Relaxed structures: BaPb

Biaxial strain was applied to BaPb in the (001) plane. Positive strain is tensile. The atoms and the rest of the lattice relaxed, so that the only stress is the imposed one.

BaPb (Cmcm), -1.6% biaxial strain in the (001) plane, relaxed in PBEsol (VASP):
{"group": "Cmcm", "cell": {"a": 5.223, "b": 12.468, "c": 4.845}, "sites": [["Ba", "4c", 0, 0.1337, 0.25], ["Pb", "4c", 0, 0.4217, 0.25]]}

BaPb (Cmcm), -0.8% biaxial strain in the (001) plane, relaxed in PBEsol (VASP):
{"group": "Cmcm", "cell": {"a": 5.266, "b": 12.57, "c": 4.819}, "sites": [["Ba", "4c", 0, 0.1337, 0.25], ["Pb", "4c", 0, 0.4219, 0.25]]}

BaPb (Cmcm), +0.8% biaxial strain in the (001) plane, relaxed in PBEsol (VASP):
{"group": "Cmcm", "cell": {"a": 5.35, "b": 12.772, "c": 4.769}, "sites": [["Ba", "4c", 0, 0.1337, 0.25], ["Pb", "4c", 0, 0.4222, 0.25]]}

BaPb (Cmcm), +1.6% biaxial strain in the (001) plane, relaxed in PBEsol (VASP):
{"group": "Cmcm", "cell": {"a": 5.393, "b": 12.874, "c": 4.744}, "sites": [["Ba", "4c", 0, 0.1336, 0.25], ["Pb", "4c", 0, 0.4223, 0.25]]}

BaPb (Cmcm), +1.6% biaxial strain in the (001) plane, other dimensions held, relaxed in PBEsol (VASP):
{"group": "Cmcm", "cell": {"a": 5.393, "b": 12.874, "c": 4.793}, "sites": [["Ba", "4c", 0, 0.1331, 0.25], ["Pb", "4c", 0, 0.4225, 0.25]]}
